Relaxed structures from a DFT study of Cd on Al's site in Al2O3 (R-3c)

They can include metastable forms and reference structures, such as a clean host or a free molecule. Learned potentials proposed many of the starting structures, and made any amorphous part.

A periodic cell (Al75CdO114, charge +1, atomic moments summing to 1.8 μB), relaxed in r2SCAN:
190
Lattice="7.1392 9.6176 4.3319 11.8987 -1.3739 -4.3319 -4.7595 10.9915 -4.3319" pbc="T T T"
O 7.981 7.919 -7.622
O 5.246 9.738 -7.622
O 8.188 11.198 -7.622
Cd 7.138 9.618 -6.843
Al 7.149 6.798 -6.251
Al 4.692 11.019 -6.251
Al 9.576 11.038 -6.252
O 8.792 4.232 -5.413
O 6.213 5.473 -5.411
O 10.978 5.5 -5.42
O 4.026 6.756 -5.416
O 8.796 6.752 -5.409
O 1.653 8.354 -5.421
O 11.174 8.353 -5.417
O 3.827 9.616 -5.409
O 1.646 10.879 -5.414
O 11.191 10.889 -5.412
O 4.012 12.494 -5.412
O 8.793 12.488 -5.409
O 6.216 13.746 -5.415
O 10.977 13.744 -5.414
O 8.786 15.002 -5.421
O 6.42 8.251 -5.298
O 8.684 9.68 -5.299
O 6.314 10.926 -5.298
Al 7.142 4.113 -4.567
Al 11.904 4.143 -4.581
Al 0.015 8.229 -4.581
Al 2.369 12.368 -4.567
Al 11.905 12.374 -4.567
Al 9.498 16.482 -4.581
Al 4.717 8.236 -4.546
Al 9.547 8.212 -4.546
Al 7.153 12.407 -4.545
Al 11.878 1.438 -4.128
Al 4.759 5.485 -4.094
Al 9.517 5.485 -4.089
Al -2.316 9.603 -4.128
Al 2.371 9.625 -4.089
Al 11.908 9.623 -4.094
Al 4.75 13.747 -4.094
Al 9.528 13.744 -4.089
Al 11.853 17.813 -4.128
Al 7.139 9.619 -4.03
O 7.867 2.859 -3.253
O 12.629 2.889 -3.259
O 10.441 4.12 -3.254
O 3.11 5.388 -3.253
O 12.626 5.393 -3.257
O 0.736 6.979 -3.257
O -1.435 8.229 -3.261
O 12.817 8.245 -3.253
O 0.726 9.508 -3.254
O 0.92 12.366 -3.252
O 12.628 13.63 -3.253
O 5.49 15.222 -3.253
O 10.249 15.228 -3.254
O 8.055 16.484 -3.256
O 10.222 17.738 -3.26
O 8.016 0.022 -3.243
O 10.247 1.251 -3.239
O 5.683 4.12 -3.248
O 7.867 5.384 -3.249
O 5.484 6.973 -3.242
O 10.248 6.976 -3.249
O 3.296 8.247 -3.248
O 8.07 8.242 -3.228
O 5.481 9.5 -3.229
O 10.257 9.508 -3.242
O -1.663 11.109 -3.239
O 3.108 11.105 -3.25
O 7.866 11.113 -3.228
O 12.628 11.107 -3.249
O 5.674 12.374 -3.243
O 10.442 12.366 -3.249
O 3.105 13.628 -3.249
O 7.873 13.633 -3.247
O -1.61 13.659 -3.241
O 15.013 15.175 -3.24
O 12.831 16.494 -3.238
Al 4.758 2.753 -2.411
Al 9.517 2.754 -2.407
Al 14.278 2.769 -2.411
Al -2.361 6.862 -2.411
Al 2.379 6.872 -2.409
Al 7.142 6.865 -2.399
Al 11.897 6.87 -2.41
Al 0.004 10.989 -2.407
Al 4.753 10.993 -2.398
Al 9.522 10.998 -2.398
Al 14.274 10.989 -2.411
Al 2.384 15.113 -2.412
Al 7.14 15.114 -2.409
Al 11.893 15.111 -2.407
Al 9.502 19.227 -2.412
Al 4.761 0.001 -1.935
Al 2.387 4.135 -1.939
Al 7.138 4.122 -1.925
Al 11.894 4.13 -1.931
Al 0.008 8.244 -1.932
Al 4.761 8.248 -1.911
Al 9.515 8.245 -1.91
Al 14.263 8.245 -1.939
Al 2.379 12.366 -1.925
Al 7.141 12.364 -1.91
Al 11.899 12.367 -1.925
Al 16.655 12.37 -1.935
Al -0.001 16.485 -1.935
Al 4.766 16.475 -1.94
Al 9.514 16.482 -1.931
O 4.039 1.488 -1.088
O 6.217 2.749 -1.085
O 1.464 2.768 -1.117
O -0.731 4.022 -1.09
O 4.035 4.016 -1.089
O 8.789 4.013 -1.087
O 1.653 5.614 -1.091
O 6.41 5.609 -1.084
O 11.166 5.609 -1.09
O 15.92 5.601 -1.089
O 3.84 6.873 -1.087
O 8.596 6.87 -1.079
O 13.349 6.87 -1.091
O 1.653 8.136 -1.089
O 6.411 8.134 -1.078
O 11.166 8.134 -1.087
O 15.909 8.128 -1.117
O 4.03 9.731 -1.079
O 8.788 9.731 -1.078
O 13.543 9.731 -1.089
O 1.459 10.991 -1.088
O 6.216 10.991 -1.077
O 10.975 10.992 -1.085
O 15.73 10.999 -1.089
O 4.031 12.256 -1.084
O 8.79 12.255 -1.079
O 13.548 12.255 -1.084
O 6.41 13.849 -1.087
O 1.652 13.852 -1.085
O 11.167 13.85 -1.088
O 3.839 15.109 -1.09
O 8.598 15.111 -1.09
O 1.648 16.37 -1.089
O 6.413 16.371 -1.091
O 4.043 17.958 -1.12
O 6.225 19.232 -1.088
Al 2.402 1.4 -0.277
Al 16.625 9.626 -0.276
Al 2.389 17.831 -0.277
Al 4.759 5.5 -0.246
Al 9.519 5.496 -0.247
Al 2.379 9.619 -0.246
Al 7.138 9.619 -0.237
Al 11.895 9.617 -0.246
Al 4.761 13.74 -0.245
Al 9.519 13.741 -0.246
Al 4.78 2.761 0.233
Al 2.378 6.873 0.233
Al 7.14 6.869 0.242
Al 11.896 6.868 0.233
Al 4.757 10.992 0.243
Al 9.519 10.995 0.243
Al 14.256 11.004 0.233
Al 2.38 15.092 0.232
Al 7.142 15.114 0.233
O 5.496 4.242 1.079
O 3.304 5.505 1.078
O 8.061 5.494 1.077
O 5.491 6.764 1.087
O 10.251 6.755 1.069
O 3.103 8.354 1.07
O 7.864 8.357 1.088
O 12.619 8.354 1.078
O 5.682 9.621 1.089
O 10.434 9.618 1.087
O 3.105 10.883 1.078
O 7.869 10.878 1.089
O 12.616 10.883 1.08
O 5.49 12.473 1.088
O 10.251 12.48 1.078
O 3.303 13.73 1.079
O 8.062 13.746 1.07
O 5.494 14.997 1.077
Al 9.517 8.231 1.908
Al 4.749 8.25 1.909
Al 7.149 12.372 1.909
Al 7.139 9.62 2.407
O 6.219 8.252 3.275
O 8.782 9.506 3.277
O 6.415 11.099 3.276

A periodic cell (Al31CdO48, charge -1), relaxed in HSE06:
80
Lattice="-4.7595 -8.2436 0 -9.5189 0 0 -4.7595 -2.7479 -8.6638" pbc="T T T"
Al -14.276 -8.245 -8.417
Al -9.514 -8.196 -8.439
Al -11.855 -4.15 -8.439
Al -7.18 -4.145 -8.44
O -13.42 -9.59 -7.569
O -8.437 -9.369 -7.626
O -11.158 -8.368 -7.577
O -15.868 -8.313 -7.569
O -13.54 -6.832 -7.57
O -8.771 -6.723 -7.591
O -10.952 -5.53 -7.59
O -6.207 -5.483 -7.576
O -13.409 -4.495 -7.626
O -8.826 -4.236 -7.59
O -11.183 -2.638 -7.577
O -6.703 -2.626 -7.627
Cd -4.757 -2.749 -7.029
Al -11.9 -6.884 -6.74
Al -7.123 -6.867 -6.74
Al -9.527 -2.74 -6.74
Al -9.517 -5.497 -6.26
Al -16.653 -9.601 -6.241
Al -11.913 -9.625 -6.241
Al -14.262 -5.508 -6.242
O -14.999 -9.728 -5.399
O -12.631 -8.131 -5.399
O -7.862 -8.114 -5.398
O -15.199 -6.877 -5.399
O -10.437 -6.869 -5.415
O -12.609 -5.624 -5.397
O -7.868 -5.609 -5.414
O -10.245 -4.015 -5.415
O -8.079 -2.756 -5.397
O -10.331 -9.678 -5.312
O -5.489 -4.115 -5.311
O -12.728 -2.701 -5.312
Al -14.276 -8.245 -4.569
Al -9.526 -8.243 -4.568
Al -11.89 -4.116 -4.568
Al -7.134 -4.132 -4.568
Al -4.757 -2.75 -4.175
Al -11.897 -6.868 -4.089
Al -7.139 -6.874 -4.089
Al -9.513 -2.75 -4.089
O -8.798 -6.976 -3.257
O -11.157 -5.378 -3.258
O -8.594 -4.136 -3.257
O -10.996 -8.221 -3.208
O -6.212 -8.247 -3.24
O -13.55 -6.984 -3.24
O -6.419 -5.415 -3.208
O -3.82 -4.111 -3.246
O -11.135 -2.853 -3.207
O -6.404 -2.879 -3.246
O -8.788 -1.259 -3.24
O -4.047 -1.255 -3.246
Al -9.517 -5.497 -2.409
Al -4.739 -5.486 -2.419
Al -7.136 -1.397 -2.42
Al -2.396 -1.366 -2.42
Al -14.276 -8.245 -1.915
Al -9.536 -8.246 -1.942
Al -11.887 -4.105 -1.942
Al -7.126 -4.139 -1.942
O -7.895 -8.358 -1.134
O -10.248 -6.754 -1.09
O -12.804 -5.471 -1.135
O -8.063 -5.502 -1.09
O -10.238 -4.237 -1.089
O -5.478 -4.237 -1.083
O -7.851 -2.664 -1.135
O -3.11 -2.631 -1.083
O -5.684 -1.381 -1.083
O -12.638 -8.358 -1.046
O -5.48 -6.772 -1.046
O -10.433 -1.364 -1.047
Al -7.182 -6.882 -0.245
Al -11.883 -6.827 -0.245
Al -9.485 -2.783 -0.245
Al -4.757 -2.749 -0.24

A periodic cell (Al31CdO48, charge +3), relaxed in HSE06:
80
Lattice="-4.7595 -8.2436 0 -9.5189 0 0 -4.7595 -2.7479 -8.6638" pbc="T T T"
O -10.001 -10.26 -8.508
Al -7.135 -4.232 -8.52
Al -14.352 -8.197 -8.372
Al -9.659 -7.935 -8.439
Al -11.892 -4.161 -8.446
O -6.399 -2.511 -7.833
O -13.392 -9.596 -7.563
O -16.032 -8.404 -7.556
O -11.179 -8.316 -7.571
O -10.927 -5.482 -7.584
O -6.214 -5.481 -7.559
O -13.459 -4.443 -7.635
O -8.746 -4.198 -7.601
O -13.564 -6.812 -7.536
O -8.773 -6.712 -7.544
O -11.312 -2.58 -7.532
Al -11.903 -6.8 -6.709
Al -7.132 -6.845 -6.707
Al -9.459 -2.765 -6.712
Cd -4.398 -2.711 -6.682
Al -11.866 -9.496 -6.159
Al -14.265 -5.503 -6.232
Al -9.487 -5.485 -6.219
Al -16.429 -9.562 -6.048
O -7.941 -2.744 -5.492
O -14.831 -9.725 -5.383
O -10.254 -9.651 -5.352
O -7.875 -8.153 -5.445
O -12.603 -8.065 -5.378
O -15.196 -6.894 -5.409
O -10.421 -6.834 -5.39
O -12.592 -5.573 -5.379
O -7.831 -5.612 -5.389
O -10.181 -3.985 -5.407
O -5.416 -4.102 -5.257
O -12.568 -2.609 -5.136
Al -14.225 -8.197 -4.568
Al -9.502 -8.204 -4.55
Al -7.093 -4.114 -4.591
Al -11.804 -4.129 -4.509
Al -11.866 -6.855 -4.067
Al -7.112 -6.864 -4.07
Al -9.453 -2.754 -4.059
Al -4.726 -2.741 -4.041
O -6.186 -8.285 -3.278
O -8.551 -4.133 -3.269
O -8.714 -1.267 -3.265
O -10.969 -8.22 -3.212
O -13.546 -6.981 -3.2
O -8.761 -6.977 -3.244
O -11.164 -5.393 -3.18
O -3.755 -4.1 -3.184
O -11.066 -2.883 -3.174
O -6.375 -2.875 -3.241
O -4.038 -1.248 -3.215
O -6.376 -5.454 -3.14
Al -4.689 -5.437 -2.497
Al -2.375 -1.393 -2.455
Al -9.49 -5.488 -2.413
Al -7.086 -1.399 -2.42
Al -14.231 -8.388 -2.021
Al -9.519 -8.255 -1.963
Al -7.136 -4.107 -1.956
Al -11.863 -4.101 -1.896
O -7.908 -8.391 -1.104
O -5.709 -6.936 -1.06
O -10.19 -6.761 -1.071
O -8.103 -5.431 -1.094
O -5.486 -4.19 -1.111
O -3.124 -2.663 -1.079
O -7.851 -2.645 -1.123
O -10.442 -1.412 -1.1
O -5.702 -1.332 -1.065
O -12.659 -8.339 -1.043
O -10.278 -4.259 -1.021
O -12.975 -5.617 -0.933
Al -11.784 -6.905 -0.331
Al -7.476 -6.846 -0.29
Al -9.481 -2.78 -0.241
Al -4.764 -2.648 -0.241

A periodic cell (Al31CdO48, net moment 1 μB), relaxed in HSE06:
80
Lattice="-4.7595 -8.2436 0 -9.5189 0 0 -4.7595 -2.7479 -8.6638" pbc="T T T"
Al -11.831 -4.13 -8.462
Al -14.278 -8.237 -8.43
Al -9.523 -8.2 -8.447
Al -7.183 -4.146 -8.446
O -13.417 -9.587 -7.574
O -8.451 -9.408 -7.627
O -11.165 -8.365 -7.575
O -15.878 -8.317 -7.57
O -13.537 -6.779 -7.574
O -8.78 -6.733 -7.591
O -10.965 -5.512 -7.593
O -6.204 -5.482 -7.572
O -13.435 -4.435 -7.624
O -8.823 -4.238 -7.593
O -11.179 -2.635 -7.576
O -6.682 -2.627 -7.633
Cd -4.764 -2.747 -6.899
Al -11.885 -6.875 -6.737
Al -7.136 -6.865 -6.74
Al -9.527 -2.75 -6.738
Al -11.956 -9.616 -6.273
Al -9.515 -5.494 -6.262
Al -16.631 -9.6 -6.24
Al -14.279 -5.539 -6.226
O -14.992 -9.731 -5.401
O -12.633 -8.128 -5.41
O -7.863 -8.123 -5.405
O -15.202 -6.889 -5.399
O -10.436 -6.871 -5.418
O -12.618 -5.617 -5.407
O -7.866 -5.611 -5.415
O -10.241 -4.017 -5.413
O -8.071 -2.753 -5.403
O -10.325 -9.694 -5.345
O -5.482 -4.116 -5.306
O -12.724 -2.701 -5.294
Al -14.275 -8.251 -4.561
Al -9.505 -8.222 -4.565
Al -11.878 -4.128 -4.558
Al -7.15 -4.132 -4.56
Al -11.9 -6.869 -4.093
Al -7.134 -6.874 -4.088
Al -4.741 -2.765 -4.108
Al -9.514 -2.749 -4.089
O -8.794 -6.976 -3.258
O -11.157 -5.385 -3.258
O -8.592 -4.131 -3.253
O -4.044 -1.256 -3.253
O -10.987 -8.241 -3.242
O -6.21 -8.247 -3.242
O -13.548 -6.986 -3.242
O -6.415 -5.407 -3.217
O -3.818 -4.122 -3.238
O -11.138 -2.859 -3.208
O -6.4 -2.873 -3.248
O -8.788 -1.26 -3.241
Al -9.516 -5.498 -2.413
Al -4.742 -5.495 -2.413
Al -7.14 -1.394 -2.423
Al -2.39 -1.367 -2.419
Al -14.276 -8.244 -1.918
Al -9.529 -8.246 -1.943
Al -11.891 -4.115 -1.936
Al -7.129 -4.135 -1.934
O -12.63 -8.36 -1.056
O -7.893 -8.361 -1.132
O -10.248 -6.758 -1.095
O -5.479 -6.77 -1.055
O -12.808 -5.479 -1.121
O -8.065 -5.496 -1.085
O -10.242 -4.239 -1.089
O -5.481 -4.235 -1.085
O -7.858 -2.653 -1.118
O -3.108 -2.635 -1.085
O -10.434 -1.363 -1.052
O -5.679 -1.383 -1.094
Al -7.173 -6.881 -0.26
Al -11.881 -6.837 -0.254
Al -9.515 -2.772 -0.274
Al -4.755 -2.753 -0.242

A periodic cell (Al31CdO48, charge +2, net moment 1 μB), relaxed in HSE06:
80
Lattice="-4.7595 -8.2436 0 -9.5189 0 0 -4.7595 -2.7479 -8.6638" pbc="T T T"
Al -14.298 -8.257 -8.472
Al -9.536 -8.194 -8.451
Al -11.803 -4.154 -8.485
Al -7.177 -4.152 -8.445
O -13.409 -9.588 -7.586
O -8.498 -9.451 -7.602
O -11.169 -8.366 -7.563
O -15.896 -8.325 -7.582
O -8.781 -6.738 -7.59
O -10.943 -5.51 -7.593
O -6.189 -5.481 -7.569
O -13.414 -4.532 -7.636
O -8.809 -4.23 -7.592
O -11.203 -2.64 -7.576
O -6.615 -2.615 -7.61
O -13.51 -6.735 -7.548
Cd -4.759 -2.768 -6.815
Al -11.835 -6.855 -6.713
Al -7.146 -6.851 -6.749
Al -9.547 -2.762 -6.743
Al -16.604 -9.56 -6.262
Al -12.026 -9.581 -6.299
Al -9.501 -5.482 -6.263
Al -14.292 -5.576 -6.199
O -14.998 -9.728 -5.411
O -12.648 -8.108 -5.419
O -7.865 -8.118 -5.413
O -15.207 -6.896 -5.399
O -10.428 -6.854 -5.408
O -12.623 -5.606 -5.401
O -7.855 -5.604 -5.419
O -10.25 -4.01 -5.42
O -8.074 -2.74 -5.421
O -5.466 -4.089 -5.308
O -12.771 -2.679 -5.311
O -10.39 -9.647 -5.246
Al -7.185 -4.118 -4.554
Al -14.282 -8.254 -4.546
Al -9.463 -8.152 -4.53
Al -11.863 -4.157 -4.544
Al -11.908 -6.869 -4.09
Al -7.116 -6.862 -4.085
Al -9.525 -2.743 -4.097
Al -4.74 -2.77 -3.98
O -10.981 -8.268 -3.277
O -11.165 -5.393 -3.25
O -8.599 -4.123 -3.261
O -6.212 -8.241 -3.239
O -13.543 -6.989 -3.237
O -8.776 -6.974 -3.243
O -6.403 -5.384 -3.241
O -3.818 -4.133 -3.228
O -11.164 -2.86 -3.241
O -6.406 -2.867 -3.249
O -8.796 -1.261 -3.248
O -4.027 -1.248 -3.243
Al -9.516 -5.494 -2.432
Al -4.747 -5.509 -2.403
Al -7.157 -1.401 -2.423
Al -2.375 -1.364 -2.413
Al -9.508 -8.255 -1.915
Al -14.279 -8.238 -1.925
Al -11.903 -4.127 -1.923
Al -7.13 -4.133 -1.931
O -12.636 -8.379 -1.054
O -7.874 -8.36 -1.103
O -10.256 -6.771 -1.111
O -5.483 -6.763 -1.062
O -12.815 -5.494 -1.099
O -8.073 -5.487 -1.083
O -10.246 -4.247 -1.094
O -5.483 -4.236 -1.087
O -7.865 -2.659 -1.129
O -3.097 -2.638 -1.085
O -10.437 -1.355 -1.058
O -5.673 -1.387 -1.099
Al -11.89 -6.862 -0.273
Al -7.158 -6.862 -0.285
Al -9.542 -2.761 -0.339
Al -4.74 -2.76 -0.245

A periodic cell (Al31CdO48, charge -3), relaxed in HSE06:
80
Lattice="-4.7595 -8.2436 0 -9.5189 0 0 -4.7595 -2.7479 -8.6638" pbc="T T T"
Al -14.281 -8.253 -8.449
Al -9.528 -8.195 -8.438
Al -11.853 -4.156 -8.441
Al -7.196 -4.166 -8.438
O -13.473 -9.569 -7.582
O -11.179 -8.373 -7.58
O -15.823 -8.29 -7.581
O -13.545 -6.892 -7.585
O -8.774 -6.705 -7.604
O -10.946 -5.553 -7.604
O -6.212 -5.504 -7.578
O -13.32 -4.646 -7.562
O -8.858 -4.248 -7.602
O -6.887 -2.651 -7.562
O -11.181 -2.633 -7.581
O -8.363 -9.201 -7.549
Cd -4.758 -2.749 -7.148
Al -11.923 -6.891 -6.742
Al -7.125 -6.889 -6.743
Al -9.528 -2.733 -6.742
Al -9.525 -5.503 -6.287
Al -16.663 -9.6 -6.216
Al -11.926 -9.639 -6.223
Al -14.264 -5.514 -6.222
O -15.012 -9.737 -5.403
O -12.634 -8.142 -5.405
O -7.877 -8.096 -5.397
O -15.204 -6.877 -5.403
O -10.434 -6.876 -5.432
O -12.594 -5.633 -5.401
O -7.882 -5.605 -5.432
O -10.259 -4.032 -5.432
O -8.102 -2.782 -5.402
O -10.33 -9.687 -5.329
O -5.499 -4.11 -5.329
O -12.744 -2.713 -5.325
Al -9.535 -8.25 -4.578
Al -11.898 -4.121 -4.578
Al -7.14 -4.14 -4.579
Al -14.283 -8.25 -4.401
Al -4.766 -2.756 -4.213
Al -11.91 -6.874 -4.104
Al -7.146 -6.885 -4.104
Al -9.519 -2.753 -4.104
O -6.288 -8.254 -3.317
O -8.81 -6.973 -3.265
O -13.524 -6.929 -3.316
O -11.158 -5.386 -3.266
O -8.608 -4.148 -3.266
O -3.837 -4.12 -3.261
O -6.41 -2.875 -3.263
O -8.761 -1.326 -3.318
O -4.047 -1.269 -3.262
O -10.973 -8.23 -3.248
O -6.441 -5.393 -3.249
O -11.159 -2.885 -3.244
Al -4.752 -5.543 -2.464
Al -7.187 -1.376 -2.465
Al -2.358 -1.347 -2.462
Al -9.525 -5.503 -2.419
Al -9.539 -8.269 -1.958
Al -11.912 -4.111 -1.958
Al -7.124 -4.134 -1.959
O -7.898 -8.366 -1.145
O -12.484 -8.348 -1.142
O -10.246 -6.763 -1.105
O -5.591 -6.651 -1.146
O -12.818 -5.487 -1.143
O -8.076 -5.5 -1.106
O -10.253 -4.251 -1.106
O -5.489 -4.219 -1.096
O -7.862 -2.666 -1.147
O -3.137 -2.655 -1.094
O -10.502 -1.513 -1.131
O -5.668 -1.401 -1.095
Al -14.28 -8.245 -1.011
Al -4.765 -2.757 -0.257
Al -7.23 -6.883 -0.21
Al -11.864 -6.804 -0.203
Al -9.479 -2.829 -0.208

A periodic cell (Al31CdO48, charge -2, net moment 1 μB), relaxed in HSE06:
80
Lattice="-4.7595 -8.2436 0 -9.5189 0 0 -4.7595 -2.7479 -8.6638" pbc="T T T"
Al -14.276 -8.245 -8.423
Al -9.526 -8.2 -8.43
Al -7.172 -4.153 -8.431
Al -11.853 -4.137 -8.43
O -13.449 -9.569 -7.562
O -8.382 -9.264 -7.592
O -11.174 -8.358 -7.575
O -15.836 -8.297 -7.563
O -13.542 -6.866 -7.563
O -8.772 -6.713 -7.589
O -10.944 -5.533 -7.589
O -6.209 -5.501 -7.575
O -13.347 -4.595 -7.591
O -8.834 -4.242 -7.589
O -11.166 -2.629 -7.575
O -6.822 -2.63 -7.593
Cd -4.757 -2.748 -7.214
Al -11.911 -6.878 -6.739
Al -7.123 -6.881 -6.739
Al -9.515 -2.732 -6.739
Al -9.517 -5.497 -6.265
Al -16.666 -9.614 -6.234
Al -11.896 -9.63 -6.234
Al -14.267 -5.491 -6.234
O -15.006 -9.727 -5.386
O -12.629 -8.138 -5.386
O -7.851 -8.109 -5.379
O -15.194 -6.873 -5.386
O -10.433 -6.869 -5.413
O -12.61 -5.636 -5.379
O -7.87 -5.606 -5.413
O -10.247 -4.018 -5.414
O -8.089 -2.75 -5.379
O -10.325 -9.672 -5.311
O -5.498 -4.112 -5.31
O -12.727 -2.709 -5.309
Al -9.522 -8.246 -4.569
Al -11.894 -4.118 -4.568
Al -7.133 -4.128 -4.568
Al -14.276 -8.245 -4.548
Al -4.757 -2.749 -4.224
Al -11.898 -6.872 -4.086
Al -7.135 -6.872 -4.086
Al -9.516 -2.748 -4.086
O -8.797 -6.971 -3.257
O -11.154 -5.381 -3.257
O -8.599 -4.137 -3.257
O -3.824 -4.112 -3.251
O -6.402 -2.874 -3.252
O -4.043 -1.26 -3.252
O -10.985 -8.221 -3.213
O -6.211 -8.244 -3.232
O -13.548 -6.985 -3.231
O -6.425 -5.405 -3.214
O -11.14 -2.864 -3.213
O -8.792 -1.26 -3.232
Al -9.516 -5.497 -2.406
Al -4.743 -5.484 -2.42
Al -7.133 -1.395 -2.42
Al -2.396 -1.37 -2.42
Al -14.276 -8.245 -1.857
Al -9.534 -8.249 -1.946
Al -11.891 -4.106 -1.946
Al -7.125 -4.136 -1.946
O -12.587 -8.354 -1.083
O -7.897 -8.359 -1.143
O -10.246 -6.753 -1.095
O -5.509 -6.73 -1.084
O -12.804 -5.47 -1.143
O -8.065 -5.502 -1.095
O -10.238 -4.239 -1.095
O -5.48 -4.227 -1.084
O -7.85 -2.665 -1.144
O -3.118 -2.638 -1.083
O -10.456 -1.41 -1.083
O -5.674 -1.385 -1.083
Al -7.193 -6.885 -0.232
Al -11.88 -6.815 -0.232
Al -9.477 -2.791 -0.231
Al -4.757 -2.75 -0.234

A periodic cell (Al31CdO48, charge -1), relaxed in DD-RSH-CAM:
80
Lattice="-4.7595 -8.2436 0 -9.5189 0 0 -4.7595 -2.7479 -8.6638" pbc="T T T"
Al -14.276 -8.245 -8.416
Al -9.51 -8.196 -8.44
Al -11.857 -4.153 -8.44
Al -7.182 -4.141 -8.44
O -13.421 -9.589 -7.57
O -8.435 -9.372 -7.634
O -11.157 -8.369 -7.577
O -15.867 -8.312 -7.57
O -13.54 -6.832 -7.571
O -8.771 -6.721 -7.59
O -10.95 -5.53 -7.59
O -6.206 -5.481 -7.577
O -13.413 -4.496 -7.633
O -8.827 -4.237 -7.59
O -11.186 -2.637 -7.577
O -6.701 -2.621 -7.633
Cd -4.757 -2.749 -7.018
Al -11.9 -6.885 -6.739
Al -7.122 -6.867 -6.739
Al -9.527 -2.739 -6.739
Al -9.517 -5.497 -6.262
Al -16.653 -9.6 -6.243
Al -11.914 -9.627 -6.243
Al -14.261 -5.508 -6.244
O -14.998 -9.73 -5.398
O -12.631 -8.131 -5.399
O -7.862 -8.112 -5.398
O -15.2 -6.878 -5.399
O -10.439 -6.869 -5.415
O -12.608 -5.626 -5.397
O -7.867 -5.611 -5.414
O -10.244 -4.014 -5.415
O -8.081 -2.757 -5.397
O -10.331 -9.677 -5.31
O -5.49 -4.116 -5.309
O -12.728 -2.702 -5.31
Al -14.276 -8.245 -4.568
Al -9.527 -8.243 -4.566
Al -11.889 -4.116 -4.566
Al -7.133 -4.134 -4.566
Al -4.757 -2.749 -4.174
Al -11.897 -6.868 -4.09
Al -7.139 -6.874 -4.091
Al -9.513 -2.75 -4.09
O -8.8 -6.977 -3.257
O -11.158 -5.375 -3.258
O -8.592 -4.136 -3.257
O -10.995 -8.222 -3.208
O -6.21 -8.247 -3.24
O -13.55 -6.984 -3.24
O -6.418 -5.414 -3.207
O -3.816 -4.113 -3.246
O -11.136 -2.853 -3.207
O -6.408 -2.881 -3.246
O -8.789 -1.257 -3.24
O -4.047 -1.251 -3.246
Al -9.517 -5.497 -2.408
Al -4.738 -5.486 -2.418
Al -7.136 -1.398 -2.418
Al -2.397 -1.364 -2.418
Al -14.276 -8.245 -1.919
Al -9.538 -8.246 -1.943
Al -11.886 -4.104 -1.943
Al -7.125 -4.141 -1.943
O -7.898 -8.36 -1.137
O -10.248 -6.752 -1.09
O -12.804 -5.468 -1.137
O -8.066 -5.504 -1.089
O -10.236 -4.239 -1.089
O -5.475 -4.24 -1.081
O -7.849 -2.666 -1.138
O -3.108 -2.628 -1.081
O -5.688 -1.382 -1.081
O -12.639 -8.361 -1.045
O -5.478 -6.772 -1.046
O -10.434 -1.363 -1.046
Al -7.183 -6.883 -0.244
Al -11.883 -6.825 -0.244
Al -9.483 -2.784 -0.243
Al -4.757 -2.749 -0.237

A periodic cell (Al31CdO48, charge -2, net moment 1 μB), relaxed in DD-RSH-CAM:
80
Lattice="-4.7595 -8.2436 0 -9.5189 0 0 -4.7595 -2.7479 -8.6638" pbc="T T T"
Al -14.276 -8.244 -8.419
Al -9.521 -8.2 -8.431
Al -11.855 -4.142 -8.431
Al -7.174 -4.149 -8.431
O -13.452 -9.57 -7.564
O -8.376 -9.267 -7.6
O -11.172 -8.36 -7.574
O -15.835 -8.294 -7.565
O -13.54 -6.867 -7.565
O -8.773 -6.711 -7.588
O -10.941 -5.533 -7.588
O -6.207 -5.499 -7.574
O -13.352 -4.599 -7.599
O -8.835 -4.244 -7.588
O -11.169 -2.628 -7.574
O -6.822 -2.624 -7.601
Cd -4.757 -2.748 -7.195
Al -11.911 -6.881 -6.739
Al -7.121 -6.879 -6.739
Al -9.518 -2.732 -6.739
Al -9.517 -5.497 -6.266
Al -16.665 -9.611 -6.235
Al -11.899 -9.631 -6.235
Al -14.264 -5.492 -6.235
O -15.004 -9.728 -5.386
O -12.629 -8.137 -5.386
O -7.851 -8.106 -5.381
O -15.195 -6.873 -5.386
O -10.435 -6.87 -5.413
O -12.607 -5.638 -5.38
O -7.868 -5.607 -5.413
O -10.247 -4.017 -5.413
O -8.092 -2.751 -5.381
O -10.325 -9.672 -5.307
O -5.498 -4.112 -5.306
O -12.727 -2.71 -5.305
Al -9.523 -8.245 -4.566
Al -11.893 -4.118 -4.566
Al -7.133 -4.13 -4.566
Al -14.276 -8.245 -4.546
Al -4.757 -2.749 -4.222
Al -11.898 -6.872 -4.087
Al -7.136 -6.872 -4.088
Al -9.516 -2.748 -4.087
O -8.799 -6.972 -3.257
O -11.154 -5.379 -3.257
O -8.597 -4.138 -3.257
O -3.82 -4.115 -3.251
O -6.407 -2.877 -3.252
O -4.043 -1.254 -3.252
O -10.983 -8.222 -3.213
O -6.21 -8.244 -3.233
O -13.548 -6.986 -3.233
O -6.425 -5.403 -3.214
O -11.142 -2.866 -3.213
O -8.792 -1.259 -3.233
Al -9.517 -5.497 -2.404
Al -4.741 -5.484 -2.419
Al -7.134 -1.396 -2.419
Al -2.397 -1.368 -2.418
Al -14.276 -8.245 -1.856
Al -9.536 -8.249 -1.947
Al -11.89 -4.105 -1.947
Al -7.124 -4.138 -1.947
O -12.583 -8.359 -1.086
O -7.9 -8.361 -1.145
O -10.246 -6.751 -1.095
O -5.507 -6.725 -1.087
O -12.804 -5.467 -1.145
O -8.067 -5.503 -1.095
O -10.236 -4.24 -1.095
O -5.477 -4.229 -1.082
O -7.848 -2.667 -1.146
O -3.118 -2.635 -1.082
O -10.461 -1.41 -1.087
O -5.677 -1.387 -1.081
Al -7.194 -6.885 -0.233
Al -11.879 -6.815 -0.233
Al -9.476 -2.791 -0.232
Al -4.757 -2.75 -0.231
